Tetragonal PtPd5Ag4 from first principles

The starting structure is a calculated one from the Alexandria database (agm006111644).

How was it computed?
We optimised the atoms and lattice with plane-wave r2SCAN in our DFT code, keeping the symmetry. We then ran the hybrid HSE06 (our DFT code) and r2SCAN+SOC (our DFT code) on the result. For comparison we relaxed it with PBEsol (our DFT code).

Computing times, on virtual CPUs of a shared AMD EPYC server
Method | k-points | One run
r2SCAN (our DFT code) | 11×11×2 | 73 s on 1 CPU
r2SCAN (VASP) | 11×11×2 | not given
PBEsol (our DFT code) | 11×11×2 | 46 s on 1 CPU
OFR2 (VASP) | 11×11×2 | not given
r2SCAN+SOC (our DFT code) | 11×11×2 | 1.8 min on 2 CPUs
HSE06 (our DFT code) | 10×10×2 | 51 s on 8 CPUs
HSE12s (our DFT code) | 10×10×2 | 52 s on 8 CPUs
One run is the wall time to compute the 10-atom cell from scratch, at fixed geometry with those k-points, plus any analysis of its bands, orbitals and charges, which differs between methods.

HSE06 tends to make a metal's bands too wide and its moments too large, so a GGA is often nearer to measurement. The density of states is a broadened average over interpolated bands, and can be 20% or more from the value at the Fermi level itself.

Where are the atoms?
The crystal is tetragonal (P4/mmm). Its primitive cell in POSCAR format:
PtPd5Ag4
1.0
2.8026 0 0
0 2.8026 0
0 0 20.1169
Pd Ag Pt
5 4 1
Direct
0 0 0
0 0 0.2016
0 0 0.7984
0 0 0.4038
0 0 0.5962
0.5 0.5 0.1008
0.5 0.5 0.8992
0.5 0.5 0.3023
0.5 0.5 0.6977
0.5 0.5 0.5

What does the calculation predict?
Formation energy (eV/atom): r2SCAN gives −0.052, PBEsol gives −0.026
Volume per atom (Å³): r2SCAN gives 15.80, PBEsol gives 15.35
Bulk modulus (GPa): PBEsol gives 171
Density of states at E_F (states/eV per atom): r2SCAN gives 0.72, HSE06 gives 0.53, PBEsol gives 0.81, r2SCAN+SOC gives 0.65
Shear modulus (GPa): PBEsol gives 52
Debye temperature from elasticity (K): PBEsol gives 274
Highest phonon at Γ (cm⁻¹): PBEsol gives 207

It has no band gap in r2SCAN, and the states at the Fermi level are mainly Pd d and Pt d. It has none in HSE06 or HSE12s either. With 14×14×3 k-points in place of 11×11×2, r2SCAN gives a density of states at E_F of 0.79 states/eV per atom. The machine-learned potential MACE-MPA-0 disagrees on the bulk modulus, giving 121 GPa.

What is known of its stability?
At 0 K, PBEsol finds no imaginary vibration at the zone centre.